Relaxed structures: WMoO4

One point defect at a time was put into WMoO4: W vacancy; W interstitial; F interstitial. The perfect cell has 24 atoms. Its lattice was held, and the atoms relaxed.

A neutral W interstitial in WMoO4 (P-6m2), 24-atom cell, spin-polarized, relaxed in PBE+D3(BJ) (GPAW):
{"group": "P3m1", "cell": {"a": 5.633, "c": 10.004}, "sites": [["Mo", "1c", "2/3", "1/3", 0.9865], ["Mo", "3d", 0.1698, 0.3395, 0.9799], ["O", "1b", "1/3", "2/3", 0.1063], ["O", "1b", "1/3", "2/3", 0.8568], ["O", "1c", "2/3", "1/3", 0.3913], ["O", "1c", "2/3", "1/3", 0.6453], ["O", "3d", 0.1656, 0.3312, 0.3833], ["O", "3d", 0.1691, 0.3381, 0.6391], ["O", "3d", 0.3255, 0.1628, 0.1167], ["O", "3d", 0.3366, 0.1683, 0.8628], ["W", "1a", 0, 0, 0.2466], ["W", "1b", "1/3", "2/3", 0.5113], ["W", "3d", 0.3379, 0.1689, 0.5198]]}

A neutral F interstitial in WMoO4 (P-6m2), 24-atom cell, relaxed in PBE+D3(BJ) (GPAW) (doubtful: the cells may differ in a second way, such as a distortion that only some of them made, so their differences needn't come from the stated change):
{"group": "P3m1", "cell": {"a": 5.633, "c": 10.004}, "sites": [["F", "1a", 0, 0, 0.7032], ["Mo", "1a", 0, 0, 0.0042], ["Mo", "3d", 0.0005, 0.5002, 0.006], ["O", "1b", "1/3", "2/3", 0.35], ["O", "1b", "1/3", "2/3", 0.5963], ["O", "1c", "2/3", "1/3", 0.1277], ["O", "1c", "2/3", "1/3", 0.8839], ["O", "3d", 0.166, 0.332, 0.1268], ["O", "3d", 0.1693, 0.3387, 0.8848], ["O", "3d", 0.3112, 0.1556, 0.3589], ["O", "3d", 0.378, 0.189, 0.596], ["W", "1a", 0, 0, 0.5032], ["W", "3d", 0.5006, 0.0012, 0.4714]]}
